Relaxed structures: Hf3ZrTi2Au3Cu3

A uniaxial stress strained Hf3ZrTi2Au3Cu3 along [001]. Positive strain is tensile. Indices refer to the conventional cell of the ordered crystal (Cmm2). On the tetragonal axes of the simpler crystal in which Zr and Ti aren't told apart, [001] is of the type <001>. The atoms and the rest of the lattice relaxed, so that the only stress is the imposed one.

Hf3ZrTi2Au3Cu3 (Cmm2), relaxed in PBEsol:
{"group": "Cmm2", "cell": {"a": 4.677, "b": 14.032, "c": 6.173}, "sites": [["Au", "2a", 0, 0, 0.4667], ["Au", "4e", 0, 0.3285, 0.4717], ["Cu", "2b", 0, 0.5, 0.2341], ["Cu", "4e", 0, 0.1649, 0.2421], ["Hf", "2a", 0, 0, 0.0063], ["Hf", "4e", 0, 0.3306, 0.0046], ["Ti", "4e", 0, 0.1671, 0.7117], ["Zr", "2b", 0, 0.5, 0.7052]]}

Hf3ZrTi2Au3Cu3 (Cmm2), relaxed in HISS:
{"group": "Cmm2", "cell": {"a": 4.707, "b": 14.129, "c": 6.257}, "sites": [["Au", "2a", 0, 0, 0.4658], ["Au", "4e", 0, 0.3282, 0.4714], ["Cu", "2b", 0, 0.5, 0.2369], ["Cu", "4e", 0, 0.1647, 0.2453], ["Hf", "2a", 0, 0, 0.0038], ["Hf", "4e", 0, 0.3307, 0.0028], ["Ti", "4e", 0, 0.1672, 0.7127], ["Zr", "2b", 0, 0.5, 0.7018]]}

Hf3ZrTi2Au3Cu3 (Cmm2), -1.2% uniaxial strain along [001], relaxed in r2SCAN:
{"group": "Cmm2", "cell": {"a": 4.735, "b": 14.219, "c": 6.143}, "sites": [["Au", "2a", 0, 0, 0.5328], ["Au", "4e", 0, 0.3281, 0.5272], ["Cu", "2b", 0, 0.5, 0.7683], ["Cu", "4e", 0, 0.1647, 0.7587], ["Hf", "2a", 0, 0, 0.9934], ["Hf", "4e", 0, 0.3306, 0.9945], ["Ti", "4e", 0, 0.167, 0.288], ["Zr", "2b", 0, 0.5, 0.2962]]}

Hf3ZrTi2Au3Cu3 (Cmm2), -1.2% uniaxial strain along [001], relaxed in PBEsol:
{"group": "Cmm2", "cell": {"a": 4.698, "b": 14.1, "c": 6.099}, "sites": [["Au", "2a", 0, 0, 0.5323], ["Au", "4e", 0, 0.3283, 0.5273], ["Cu", "2b", 0, 0.5, 0.767], ["Cu", "4e", 0, 0.1648, 0.7585], ["Hf", "2a", 0, 0, 0.994], ["Hf", "4e", 0, 0.3305, 0.9955], ["Ti", "4e", 0, 0.1669, 0.2883], ["Zr", "2b", 0, 0.5, 0.2949]]}

Hf3ZrTi2Au3Cu3 (Cmm2), -1.2% uniaxial strain along [001], relaxed in HISS:
{"group": "Cmm2", "cell": {"a": 4.727, "b": 14.187, "c": 6.182}, "sites": [["Au", "2a", 0, 0, 0.5334], ["Au", "4e", 0, 0.3281, 0.528], ["Cu", "2b", 0, 0.5, 0.7642], ["Cu", "4e", 0, 0.1646, 0.7552], ["Hf", "2a", 0, 0, 0.996], ["Hf", "4e", 0, 0.3306, 0.997], ["Ti", "4e", 0, 0.167, 0.2875], ["Zr", "2b", 0, 0.5, 0.2984]]}

Hf3ZrTi2Au3Cu3 (Cmm2), -1.2% uniaxial strain along [001], relaxed in HSE06:
{"group": "Cmm2", "cell": {"a": 4.74, "b": 14.227, "c": 6.178}, "sites": [["Au", "2a", 0, 0, 0.5328], ["Au", "4e", 0, 0.3283, 0.5276], ["Cu", "2b", 0, 0.5, 0.7649], ["Cu", "4e", 0, 0.1648, 0.7558], ["Hf", "2a", 0, 0, 0.9957], ["Hf", "4e", 0, 0.3306, 0.9971], ["Ti", "4e", 0, 0.1671, 0.2878], ["Zr", "2b", 0, 0.5, 0.2974]]}

Hf3ZrTi2Au3Cu3 (Cmm2), +1.2% uniaxial strain along [001], relaxed in r2SCAN:
{"group": "Cmm2", "cell": {"a": 4.694, "b": 14.084, "c": 6.292}, "sites": [["Au", "2a", 0, 0, 0.5348], ["Au", "4e", 0, 0.3284, 0.529], ["Cu", "2b", 0, 0.5, 0.766], ["Cu", "4e", 0, 0.1649, 0.7576], ["Hf", "2a", 0, 0, 0.9932], ["Hf", "4e", 0, 0.3308, 0.9945], ["Ti", "4e", 0, 0.1673, 0.2878], ["Zr", "2b", 0, 0.5, 0.2957]]}

Hf3ZrTi2Au3Cu3 (Cmm2), +1.2% uniaxial strain along [001], relaxed in PBEsol:
{"group": "Cmm2", "cell": {"a": 4.656, "b": 13.966, "c": 6.247}, "sites": [["Au", "2a", 0, 0, 0.4657], ["Au", "4e", 0, 0.3287, 0.4709], ["Cu", "2b", 0, 0.5, 0.2352], ["Cu", "4e", 0, 0.165, 0.2427], ["Hf", "2a", 0, 0, 0.0065], ["Hf", "4e", 0, 0.3307, 0.0046], ["Ti", "4e", 0, 0.1672, 0.7117], ["Zr", "2b", 0, 0.5, 0.7054]]}

Hf3ZrTi2Au3Cu3 (Cmm2), +1.2% uniaxial strain along [001], relaxed in HISS:
{"group": "Cmm2", "cell": {"a": 4.687, "b": 14.07, "c": 6.332}, "sites": [["Au", "2a", 0, 0, 0.535], ["Au", "4e", 0, 0.3283, 0.5291], ["Cu", "2b", 0, 0.5, 0.7621], ["Cu", "4e", 0, 0.1648, 0.7544], ["Hf", "2a", 0, 0, 0.9964], ["Hf", "4e", 0, 0.3308, 0.9974], ["Ti", "4e", 0, 0.1674, 0.2871], ["Zr", "2b", 0, 0.5, 0.2981]]}

Hf3ZrTi2Au3Cu3 (Cmm2), +1.2% uniaxial strain along [001], relaxed in HSE06:
{"group": "Cmm2", "cell": {"a": 4.697, "b": 14.105, "c": 6.328}, "sites": [["Au", "2a", 0, 0, 0.5344], ["Au", "4e", 0, 0.3285, 0.5289], ["Cu", "2b", 0, 0.5, 0.7627], ["Cu", "4e", 0, 0.1649, 0.7549], ["Hf", "2a", 0, 0, 0.9959], ["Hf", "4e", 0, 0.3308, 0.9975], ["Ti", "4e", 0, 0.1674, 0.2874], ["Zr", "2b", 0, 0.5, 0.297]]}

Hf3ZrTi2Au3Cu3 (Cmm2), +2.4% uniaxial strain along [001], relaxed in r2SCAN:
{"group": "Cmm2", "cell": {"a": 4.674, "b": 14.017, "c": 6.366}, "sites": [["Au", "2a", 0, 0, 0.4644], ["Au", "4e", 0, 0.3286, 0.4702], ["Cu", "2b", 0, 0.5, 0.235], ["Cu", "4e", 0, 0.165, 0.2429], ["Hf", "2a", 0, 0, 0.0069], ["Hf", "4e", 0, 0.3309, 0.0055], ["Ti", "4e", 0, 0.1675, 0.7123], ["Zr", "2b", 0, 0.5, 0.7045]]}

Hf3ZrTi2Au3Cu3 (Cmm2), +2.4% uniaxial strain along [001], relaxed in PBEsol:
{"group": "Cmm2", "cell": {"a": 4.635, "b": 13.9, "c": 6.321}, "sites": [["Au", "2a", 0, 0, 0.4647], ["Au", "4e", 0, 0.3288, 0.47], ["Cu", "2b", 0, 0.5, 0.2362], ["Cu", "4e", 0, 0.165, 0.2431], ["Hf", "2a", 0, 0, 0.0067], ["Hf", "4e", 0, 0.3308, 0.0046], ["Ti", "4e", 0, 0.1673, 0.7118], ["Zr", "2b", 0, 0.5, 0.7057]]}

Hf3ZrTi2Au3Cu3 (Cmm2), +2.4% uniaxial strain along [001], relaxed in HISS:
{"group": "Cmm2", "cell": {"a": 4.666, "b": 14.012, "c": 6.407}, "sites": [["Au", "2a", 0, 0, 0.5356], ["Au", "4e", 0, 0.3284, 0.5295], ["Cu", "2b", 0, 0.5, 0.7612], ["Cu", "4e", 0, 0.1649, 0.7541], ["Hf", "2a", 0, 0, 0.9966], ["Hf", "4e", 0, 0.3309, 0.9977], ["Ti", "4e", 0, 0.1676, 0.2868], ["Zr", "2b", 0, 0.5, 0.2978]]}

Hf3ZrTi2Au3Cu3 (Cmm2), +2.4% uniaxial strain along [001], relaxed in HSE06:
{"group": "Cmm2", "cell": {"a": 4.677, "b": 14.04, "c": 6.403}, "sites": [["Au", "2a", 0, 0, 0.5351], ["Au", "4e", 0, 0.3286, 0.5293], ["Cu", "2b", 0, 0.5, 0.7617], ["Cu", "4e", 0, 0.165, 0.7546], ["Hf", "2a", 0, 0, 0.9961], ["Hf", "4e", 0, 0.3309, 0.9977], ["Ti", "4e", 0, 0.1676, 0.2872], ["Zr", "2b", 0, 0.5, 0.2968]]}

Hf3ZrTi2Au3Cu3 (Cmm2), +2.4% uniaxial strain along [001], other dimensions held, relaxed in r2SCAN:
{"group": "Cmm2", "cell": {"a": 4.714, "b": 14.151, "c": 6.366}, "sites": [["Au", "2a", 0, 0, 0.5353], ["Au", "4e", 0, 0.3284, 0.529], ["Cu", "2b", 0, 0.5, 0.7659], ["Cu", "4e", 0, 0.165, 0.7573], ["Hf", "2a", 0, 0, 0.9929], ["Hf", "4e", 0, 0.3308, 0.9942], ["Ti", "4e", 0, 0.1674, 0.2879], ["Zr", "2b", 0, 0.5, 0.2964]]}

Hf3ZrTi2Au3Cu3 (Cmm2), +2.4% uniaxial strain along [001], other dimensions held, relaxed in PBEsol:
{"group": "Cmm2", "cell": {"a": 4.677, "b": 14.032, "c": 6.321}, "sites": [["Au", "2a", 0, 0, 0.5348], ["Au", "4e", 0, 0.3287, 0.5292], ["Cu", "2b", 0, 0.5, 0.7646], ["Cu", "4e", 0, 0.165, 0.757], ["Hf", "2a", 0, 0, 0.9931], ["Hf", "4e", 0, 0.3308, 0.9951], ["Ti", "4e", 0, 0.1673, 0.2885], ["Zr", "2b", 0, 0.5, 0.2954]]}

Hf3ZrTi2Au3Cu3 (Cmm2), +2.4% uniaxial strain along [001], other dimensions held, relaxed in HISS:
{"group": "Cmm2", "cell": {"a": 4.707, "b": 14.128, "c": 6.407}, "sites": [["Au", "2a", 0, 0, 0.5353], ["Au", "4e", 0, 0.3282, 0.5289], ["Cu", "2b", 0, 0.5, 0.7618], ["Cu", "4e", 0, 0.1649, 0.7541], ["Hf", "2a", 0, 0, 0.9966], ["Hf", "4e", 0, 0.3309, 0.9976], ["Ti", "4e", 0, 0.1675, 0.2869], ["Zr", "2b", 0, 0.5, 0.2986]]}

Hf3ZrTi2Au3Cu3 (Cmm2), +2.4% uniaxial strain along [001], other dimensions held, relaxed in HSE06:
{"group": "Cmm2", "cell": {"a": 4.719, "b": 14.166, "c": 6.403}, "sites": [["Au", "2a", 0, 0, 0.4652], ["Au", "4e", 0, 0.3285, 0.4713], ["Cu", "2b", 0, 0.5, 0.2376], ["Cu", "4e", 0, 0.165, 0.2454], ["Hf", "2a", 0, 0, 0.004], ["Hf", "4e", 0, 0.3308, 0.0024], ["Ti", "4e", 0, 0.1675, 0.7126], ["Zr", "2b", 0, 0.5, 0.7024]]}
